Crystal record: VAl2Sn3 (C2221)

The starting structure is that of MoAl5 (P6322), with Mo replaced by V, and the Al on one of its sites replaced by Sn.

Method
VASP relaxed the atoms and the lattice in PBE, with PBE PAW potentials (Al, V_pv, Sn_d), a 520 eV cutoff, Gaussian smearing of 0.1 eV and 5×3×3 k-points along the computed cell's own vectors. The spins are collinear and spin–orbit coupling is left out, so no moment has an orbital part. An atom's moment is the part within a sphere round it, so the atoms' moments needn't add up to the cell's. In a test, such moments on V to Ni lay typically 0.2 to 0.4 μB from measured ordered moments. In a test, a search of spin orders like the one below ended with antiparallel spins for three in four known antiferromagnets, and with parallel ones for seven in eight ferromagnets.

Computing times, on virtual CPUs of a shared Intel Xeon server
Method | k-points | Work | Runs | Total CPU time
PBE (VASP) | 5×3×3 | 1 cell of 24 atoms, relaxed | 39 | 31 h
A total includes any relaxation, mostly from another method's geometry, and further runs for band edges, spin states, other properties or references, whose cells and meshes can differ.

A machine-learned potential finds that the relaxed structure, once disturbed, distorts and gains about 131 meV per atom or more. The PBE formation energy is against the pure elements, each relaxed by the same method, and has no fitted corrections. In a test on known compounds, such values lay typically 0.05 eV per atom from measured enthalpies, and over 0.18 in one case of ten.

Structure
The crystal is orthorhombic (C2221). Its 24-atom cell in POSCAR format:
VAl2Sn3
1.0
-4.9627 0 0
0 0 -8.4582
0 -12.5972 0
Al V Sn
8 4 12
Direct
0 0.25 0.9894
0.5 0.75 0.7168
0 0.75 0.0106
0 0.25 0.7832
0.5 0.25 0.4894
0 0.75 0.2168
0.5 0.75 0.5106
0.5 0.25 0.2832
0 0.75 0.6397
0.5 0.25 0.8603
0.5 0.75 0.1397
0 0.25 0.3603
0.4082 0 0
0.3442 0.0585 0.6689
0.6558 0.4415 0.6689
0.5918 0.5 0
0.8442 0.9415 0.8311
0.1558 0.5585 0.8311
0.9082 0 0.5
0.8442 0.0585 0.1689
0.1558 0.4415 0.1689
0.0918 0.5 0.5
0.3442 0.9415 0.3311
0.6558 0.5585 0.3311

Spin moments in μB, in the same order of atoms:
PBE: 0.02 −0.01 0.02 0.01 −0.02 0.01 −0.02 −0.01 1.04 −1.04 −1.04 1.04 0.04 0.00 0.00 0.04 0.00 0.00 −0.04 0.00 0.00 −0.04 0.00 0.00

Results
Property | Method and value
Net spin moment of the 24-atom cell | PBE gives 0.00 μB
Formation energy | PBE gives 0.141 eV/atom
Volume | PBE gives 22.03 Å³ per atom

In PBE the state given has antiparallel spins that cancel, and no gap or one of under 0.1 eV. Its spins started with sizes of 2.5 μB on V. The cell was doubled to hold this order. The crystal was first relaxed from a start with parallel spins, and two other patterns of signs were then tried at that geometry. The lower lay 72 meV per atom of V below the first state, so it was relaxed in its turn and is the one given. The first had parallel spins, with a net moment of 7.26 μB for this cell. An order that wasn't tried may lie lower. The relaxation kept the symmetry of the atoms and their starting spins. Any distortions of under 0.02 Å were then averaged out. The crystal started in the space group P6322 and ended in C2221. That change may belong to this one state at 0 K, and need not be seen in a sample.

As the formation energy is positive, the crystal is unstable against its elements in this method.